Sn2Si6Ge5C3 (C2)

This crystal was modelled from SnSi3Ge4 (Amm2; itself made from SiGe by substitution) by replacing 37.5% of the Ge by C in an ordered pattern.

Method
The geometry is from PBE (GPAW, 550 eV cutoff) under symmetry constraints. Values from the machine-learned potential MACE-MPA-0 follow a separate relaxation.

Computing times, on virtual CPUs of a shared server
Method | k-points | One run
PBE (GPAW) | 6×6×6 | 3.8 min on 8 CPUs
MACE-MPA-0 | n/a | under 1 s on 1 CPU
One run is the wall time to compute the 16-atom cell from scratch, at fixed geometry with those k-points, plus any analysis of its bands, orbitals and charges, which differs between methods.

The density of states is a broadened average over interpolated bands, and can be 20% or more from the value at the Fermi level itself. The formation energy's elemental references include diamond-cubic C.

Structure
The crystal is monoclinic (C2). Its primitive cell in extended XYZ format, in Å:
16
Lattice="-7.2573 0.005 0 3.6312 -3.8252 5.3818 -3.6312 3.8252 5.3818" pbc="T T T"
Si -2.038 1.695 8.071
Si -1.586 -1.937 2.839
Si -1.59 -1.692 8.071
Si -2.042 1.939 2.839
Si -0.207 -0.206 5.384
Si -3.421 0.209 5.384
Ge -5.443 0.004 1.632
Ge -1.814 0.001 1.56
Ge -3.648 -1.713 3.947
Ge -7.238 1.72 3.947
Ge -5.443 0.004 6.732
C -0.012 -1.817 3.971
C -3.617 1.82 3.971
C -1.814 0.001 6.681
Sn 0.034 -0.134 10.539
Sn -3.663 0.136 10.539

Properties
Property | Method and value
Formation energy (eV/atom) | PBE gives 0.461, MACE-MPA-0 gives 0.347
Volume per atom (Å³) | PBE gives 18.66, MACE-MPA-0 gives 18.35
Bulk modulus (GPa) | MACE-MPA-0 gives 79
Density of states within 0.4 eV of E_F (states/eV per atom) | PBE gives 0.23

It has no band gap in PBE. The tight-binding model GFN1-xTB has no result, as it failed a test of convergence.

Stability
At 0 K, MACE-MPA-0 finds no imaginary vibration at the zone centre. In PBE it is unstable against its elements.